Crystal record: Zr2Cu4ZnAl (P-3m1)

Zr2Cu4ZnAl was built from Zr2Ni4ZnAl (P-3m1) by replacing Ni by Cu.

Structure relaxed by r2SCAN in a DFT program. Relaxed separately: the hybrid HSE06, PBEsol and the machine-learned potential PET-OMat-S.

Computing times, on virtual CPUs of a shared AMD EPYC server
Method | k-points | One run
r2SCAN | 11×11×5 | 68 s on 1 CPU
PBEsol | 11×11×5 | 47 s on 1 CPU
r2SCAN+rVV10 | 11×11×5 | 45 s on 1 CPU
HSE06 | 9×9×4 | 61 s on 6 CPUs
PET-OMat-S | n/a | under 1 s on 1 CPU
One run is the wall time to compute the 8-atom cell from scratch, at fixed geometry with those k-points, plus any analysis of its bands, orbitals and charges, which differs between methods.

The resistivity is only the part that phonons cause in a perfect, ordered crystal, by the Boltzmann equation with harmonic phonons and no thermal expansion. In tests, half of 74 compounds measured 1.1 to 2 times r2SCAN's value, or 1.2 to 2.1 times PBEsol's, in part from their defects. A quarter measured more, carbides often several times as much, and a few about a third less than was computed. The mean over directions is the inverse of the mean conductivity, and is near a polycrystal's value. HSE06 tends to make a metal's bands too wide and its moments too large, so a GGA is often nearer to measurement. The density of states is a broadened average over interpolated bands, and can be 20% or more from the value at the Fermi level itself.

Trigonal, P-3m1 (No. 164), with a = 4.203 Å, c = 7.932 Å
Al 1b (0, 0, 1/2)
Cu 2d (2/3, 1/3, 0.411), 2d (2/3, 1/3, 0.086)
Zn 1a (0, 0, 0)
Zr 2d (1/3, 2/3, 0.247)

Formation energy (eV/atom): r2SCAN gives −0.322, HSE06 gives −0.289, PBEsol gives −0.309, PET-OMat-S gives −0.298
Volume per atom (Å³): r2SCAN gives 15.17, HSE06 gives 15.40, PBEsol gives 14.90, PET-OMat-S gives 15.45
Resistivity from phonons at 300 K (mean over directions), in μΩ cm: r2SCAN gives 29.4, PBEsol gives 30.7
Bulk modulus (GPa): PBEsol gives 140, PET-OMat-S gives 123
Density of states at E_F (states/eV per atom): r2SCAN gives 0.38, HSE06 gives 0.30, PBEsol gives 0.41
Shear modulus (GPa): PBEsol gives 63, PET-OMat-S gives 56

It has no band gap in r2SCAN. It has none in HSE06 either.

At 0 K, r2SCAN finds no imaginary vibration in a supercell of 256 atoms.